Crystal record: Hf2Ti2P (P-3m1)

This crystal was built from Hf2Zr2N (P-3m1) by replacing N by O, then replacing Zr by Ti, then replacing O by P.

How was it computed?
Our DFT code relaxed the cell in r2SCAN, with our DFT code's soft PAW datasets, plane waves to 500 eV, Gaussian smearing of 0.1 eV. A copy was also relaxed with the hybrid HSE06 (our DFT code) and PBEsol (our DFT code).

Computing times, on virtual CPUs of a shared AMD EPYC server
Method | k-points | One run
r2SCAN (our DFT code) | 13×13×4 | 42 s on 1 CPU
r2SCAN (VASP) | 13×13×4 | not given
PBEsol (our DFT code) | 13×13×4 | 28 s on 1 CPU
MGGAC (VASP) | 13×13×4 | not given
LAK (VASP) | 13×13×4 | not given
HSE06 (our DFT code) | 11×11×3 | 28 s on 4 CPUs
HSEsol (our DFT code) | 11×11×3 | 28 s on 4 CPUs
PBEsol+DMFT (w2dynamics) | 16×16×4 | not given
One run is the wall time to compute the 5-atom cell from scratch, at fixed geometry with those k-points, plus any analysis of its bands, orbitals and charges, which differs between methods. DMFT's k-points and times are for primitive cells, which can have fewer atoms, and one run covers its bands and all the iterations of its loop.

The formation energy's elemental references include orthorhombic P. HSE06 tends to make a metal's bands too wide and its moments too large, so a GGA is often nearer to measurement. The density of states is a broadened average over interpolated bands, and can be 20% or more from the value at the Fermi level itself. A review of the runs doubts the density of states from PBEsol (our DFT code), r2SCAN (our DFT code) and LAK (VASP), as the average over energy may be far from the value at the Fermi level itself, and can even change the other way.

What does the calculation predict?
Property | Method and value
Formation energy (eV/atom) | r2SCAN gives −0.364, HSE06 gives −0.358, PBEsol gives −0.345
Volume per atom (Å³) | r2SCAN gives 19.17, HSE06 gives 19.17, PBEsol gives 18.57
Bulk modulus (GPa) | HSE06 gives 117, PBEsol gives 114
Density of states at E_F (states/eV per atom) | r2SCAN gives 0.88, HSE06 gives 0.51, PBEsol gives 1.01

It has no band gap in r2SCAN, and the states at the Fermi level are mainly Ti d and Hf d. It has none in HSE06 or HSEsol either. Dynamical mean-field theory (PBEsol+DMFT in w2dynamics; U = 4.6 eV and J = 0.57 eV on Ti d; a static U of 2 eV on P p) describes the paramagnet at 600 K. Such results depend on U and J, and some true Mott insulators stay metals. The paramagnet is a Fermi liquid. It has a mass enhancement of 1.2 and no large unscreened d moment.

What is known of its stability?
At 0 K, r2SCAN finds no imaginary vibration at the zone centre, though the machine-learned potential MACE-MPA-0 finds it unstable, with imaginary vibration in a supercell of 80 atoms (down to 75i cm⁻¹).

Where are the atoms?
The crystal is trigonal (P-3m1). Its primitive cell in JSON:
{"lattice_angstrom": [[3.3267, 0.0, 0.0], [-1.6634, 2.881, 0.0], [0.0, 0.0, 10.0013]], "species": ["P", "Ti", "Ti", "Hf", "Hf"], "fractional": [[0.0, 0.0, 0.0], [0.3333, 0.6667, 0.6047], [0.6667, 0.3333, 0.3953], [0.3333, 0.6667, 0.1679], [0.6667, 0.3333, 0.8321]]}